Relaxed structures: BeGeCTe

A uniaxial stress strained BeGeCTe along [100]. Positive strain is tensile. Indices refer to the conventional cell of the ordered crystal (I212121). The atoms and the rest of the lattice relaxed, so that the only stress is the imposed one.

BeGeCTe (I212121), -0.8% uniaxial strain along [100], relaxed in r2SCAN (VASP):
{"group": "I2_12_12_1", "cell": {"a": 4.916, "b": 5.03, "c": 10.88}, "sites": [["Be", "4c", 0, 0.25, 0.927], ["C", "4b", 0.25, 0.4907, 0], ["Ge", "4c", 0, 0.25, 0.415], ["Te", "4a", 0.2183, 0, 0.75]]}

BeGeCTe (I212121), -0.8% uniaxial strain along [100], relaxed in PBEsol (GPAW):
{"group": "I2_12_12_1", "cell": {"a": 4.87, "b": 4.993, "c": 10.898}, "sites": [["Be", "4c", 0, 0.25, 0.929], ["C", "4b", 0.25, 0.4892, 0], ["Ge", "4c", 0, 0.25, 0.4155], ["Te", "4a", 0.2141, 0, 0.75]]}

BeGeCTe (I212121), -1.6% uniaxial strain along [100], relaxed in r2SCAN (VASP):
{"group": "I2_12_12_1", "cell": {"a": 4.876, "b": 5.049, "c": 10.9}, "sites": [["Be", "4c", 0, 0.25, 0.9274], ["C", "4b", 0.25, 0.491, 0], ["Ge", "4c", 0, 0.25, 0.4148], ["Te", "4a", 0.2173, 0, 0.75]]}

BeGeCTe (I212121), -1.6% uniaxial strain along [100], relaxed in PBEsol (GPAW):
{"group": "I2_12_12_1", "cell": {"a": 4.831, "b": 5.013, "c": 10.922}, "sites": [["Be", "4c", 0, 0.25, 0.9295], ["C", "4b", 0.25, 0.4896, 0], ["Ge", "4c", 0, 0.25, 0.4153], ["Te", "4a", 0.213, 0, 0.75]]}

BeGeCTe (I212121), -2.4% uniaxial strain along [100], relaxed in r2SCAN (VASP):
{"group": "I2_12_12_1", "cell": {"a": 4.837, "b": 5.068, "c": 10.922}, "sites": [["Be", "4c", 0, 0.25, 0.9279], ["C", "4b", 0.25, 0.4914, 0], ["Ge", "4c", 0, 0.25, 0.4146], ["Te", "4a", 0.2163, 0, 0.75]]}

BeGeCTe (I212121), -2.4% uniaxial strain along [100], relaxed in PBEsol (GPAW):
{"group": "I2_12_12_1", "cell": {"a": 4.792, "b": 5.032, "c": 10.947}, "sites": [["Be", "4c", 0, 0.25, 0.93], ["C", "4b", 0.25, 0.4901, 0], ["Ge", "4c", 0, 0.25, 0.4151], ["Te", "4a", 0.2117, 0, 0.75]]}

BeGeCTe (I212121), -2.4% uniaxial strain along [100], other dimensions held, relaxed in r2SCAN (VASP):
{"group": "I2_12_12_1", "cell": {"a": 4.837, "b": 5.011, "c": 10.862}, "sites": [["Be", "4c", 0, 0.25, 0.9276], ["C", "4b", 0.25, 0.4904, 0], ["Ge", "4c", 0, 0.25, 0.4149], ["Te", "4a", 0.2165, 0, 0.75]]}

BeGeCTe (I212121), -2.4% uniaxial strain along [100], other dimensions held, relaxed in PBEsol (GPAW):
{"group": "I2_12_12_1", "cell": {"a": 4.792, "b": 4.974, "c": 10.876}, "sites": [["Be", "4c", 0, 0.25, 0.9295], ["C", "4b", 0.25, 0.4888, 0], ["Ge", "4c", 0, 0.25, 0.4155], ["Te", "4a", 0.2122, 0, 0.75]]}
